Relaxed structures: CdHg3Te4

One point defect at a time was put into CdHg3Te4: Te vacancy (site 3 of 4); Cd-on-Te antisite (site 4 of 4); Cd-on-Hg antisite (site 3 of 3). The perfect cell has 32 atoms. Its lattice was held, and the atoms relaxed.

A neutral Te vacancy (site 3 of 4) in CdHg3Te4 (R3m), 32-atom cell, relaxed in r2SCAN:
{"group": "R3m", "cell": {"a": 9.298, "c": 45.477}, "sites": [["Cd", "3a", 0, 0, 0.2506], ["Cd", "9b", 0.0569, 0.5285, 0.2493], ["Hg", "3a", 0, 0, 0.4989], ["Hg", "3a", 0, 0, 0.7485], ["Hg", "3a", 0, 0, 0.9411], ["Hg", "9b", 0.0048, 0.5024, 0.7493], ["Hg", "9b", 0.0301, 0.5151, 0.0142], ["Hg", "9b", 0.1688, 0.3375, 0.8335], ["Te", "3a", 0, 0, 0.1889], ["Te", "3a", 0, 0, 0.437], ["Te", "3a", 0, 0, 0.6874], ["Te", "9b", 0.0023, 0.5011, 0.4386], ["Te", "9b", 0.0071, 0.5036, 0.9425], ["Te", "9b", 0.0353, 0.5176, 0.6872], ["Te", "9b", 0.1673, 0.3345, 0.522]]}

A neutral Te vacancy (site 3 of 4) in CdHg3Te4 (R3m), 32-atom cell, relaxed in PBEsol:
{"group": "R3m", "cell": {"a": 9.212, "c": 44.965}, "sites": [["Cd", "3a", 0, 0, 0.2507], ["Cd", "9b", 0.053, 0.5265, 0.2499], ["Hg", "3a", 0, 0, 0.4995], ["Hg", "3a", 0, 0, 0.749], ["Hg", "3a", 0, 0, 0.9479], ["Hg", "9b", 0.003, 0.5015, 0.7488], ["Hg", "9b", 0.0261, 0.513, 0.0118], ["Hg", "9b", 0.1684, 0.3369, 0.8336], ["Te", "3a", 0, 0, 0.1889], ["Te", "3a", 0, 0, 0.4371], ["Te", "3a", 0, 0, 0.6873], ["Te", "9b", 0.0014, 0.5007, 0.4383], ["Te", "9b", 0.008, 0.504, 0.9429], ["Te", "9b", 0.036, 0.518, 0.6866], ["Te", "9b", 0.1675, 0.335, 0.5222]]}

A neutral Cd-on-Te antisite (site 4 of 4) in CdHg3Te4 (R3m), 32-atom cell, relaxed in r2SCAN:
{"group": "R3m", "cell": {"a": 9.298, "c": 45.477}, "sites": [["Cd", "3a", 0, 0, 0.1895], ["Cd", "3a", 0, 0, 0.2552], ["Cd", "9b", 0.1682, 0.3365, 0.5819], ["Hg", "3a", 0, 0, 0.4992], ["Hg", "3a", 0, 0, 0.7503], ["Hg", "3a", 0, 0, 0.9998], ["Hg", "9b", 0.0004, 0.5002, 0.0002], ["Hg", "9b", 0.0026, 0.5013, 0.7501], ["Hg", "9b", 0.171, 0.342, 0.8349], ["Te", "3a", 0, 0, 0.4366], ["Te", "3a", 0, 0, 0.6867], ["Te", "3a", 0, 0, 0.9368], ["Te", "9b", 0.0003, 0.5001, 0.6871], ["Te", "9b", 0.0004, 0.5002, 0.1865], ["Te", "9b", 0.1669, 0.3338, 0.7714], ["Te", "9b", 0.1685, 0.337, 0.2698]]}

A neutral Cd-on-Te antisite (site 4 of 4) in CdHg3Te4 (R3m), 32-atom cell, relaxed in PBEsol:
{"group": "R3m", "cell": {"a": 9.212, "c": 44.965}, "sites": [["Cd", "3a", 0, 0, 0.1891], ["Cd", "3a", 0, 0, 0.254], ["Cd", "9b", 0.1679, 0.3359, 0.5823], ["Hg", "3a", 0, 0, 0.4996], ["Hg", "3a", 0, 0, 0.7503], ["Hg", "3a", 0, 0, 0.9998], ["Hg", "9b", 0.0005, 0.5002, 0], ["Hg", "9b", 0.0017, 0.5009, 0.7501], ["Hg", "9b", 0.1695, 0.3389, 0.8346], ["Te", "3a", 0, 0, 0.4369], ["Te", "3a", 0, 0, 0.6867], ["Te", "3a", 0, 0, 0.9369], ["Te", "9b", 0.0002, 0.5001, 0.6872], ["Te", "9b", 0.0004, 0.5002, 0.1868], ["Te", "9b", 0.167, 0.334, 0.7713], ["Te", "9b", 0.1681, 0.3363, 0.2699]]}

A neutral Cd-on-Hg antisite (site 3 of 3) in CdHg3Te4 (R3m), 32-atom cell, relaxed in r2SCAN:
{"group": "R3m", "cell": {"a": 9.298, "c": 45.477}, "sites": [["Cd", "3a", 0, 0, 0.2501], ["Cd", "3a", 0, 0, 0], ["Cd", "9b", 0.1668, 0.3336, 0.5834], ["Hg", "3a", 0, 0, 0.5001], ["Hg", "3a", 0, 0, 0.7501], ["Hg", "9b", 0.1667, 0.3334, 0.3333], ["Hg", "9b", 0.1667, 0.3334, 0.8334], ["Hg", "9b", 0.1667, 0.3335, 0.0834], ["Te", "3a", 0, 0, 0.1876], ["Te", "3a", 0, 0, 0.4376], ["Te", "3a", 0, 0, 0.6875], ["Te", "3a", 0, 0, 0.9375], ["Te", "9b", 0.0004, 0.5002, 0.6874], ["Te", "9b", 0.1667, 0.3334, 0.7709], ["Te", "9b", 0.1667, 0.3334, 0.2705], ["Te", "9b", 0.1667, 0.3334, 0.5209]]}

A neutral Cd-on-Hg antisite (site 3 of 3) in CdHg3Te4 (R3m), 32-atom cell, relaxed in PBEsol:
{"group": "R3m", "cell": {"a": 9.212, "c": 44.965}, "sites": [["Cd", "3a", 0, 0, 0], ["Cd", "3a", 0, 0, 0.2501], ["Cd", "9b", 0.1668, 0.3337, 0.5835], ["Hg", "3a", 0, 0, 0.5001], ["Hg", "3a", 0, 0, 0.7501], ["Hg", "9b", 0.1667, 0.3334, 0.8335], ["Hg", "9b", 0.1667, 0.3334, 0.0834], ["Hg", "9b", 0.1667, 0.3335, 0.3332], ["Te", "3a", 0, 0, 0.1876], ["Te", "3a", 0, 0, 0.4376], ["Te", "3a", 0, 0, 0.6875], ["Te", "3a", 0, 0, 0.9374], ["Te", "9b", 0.0004, 0.5002, 0.6874], ["Te", "9b", 0.1667, 0.3334, 0.5209], ["Te", "9b", 0.1667, 0.3334, 0.2705], ["Te", "9b", 0.1667, 0.3334, 0.7709]]}
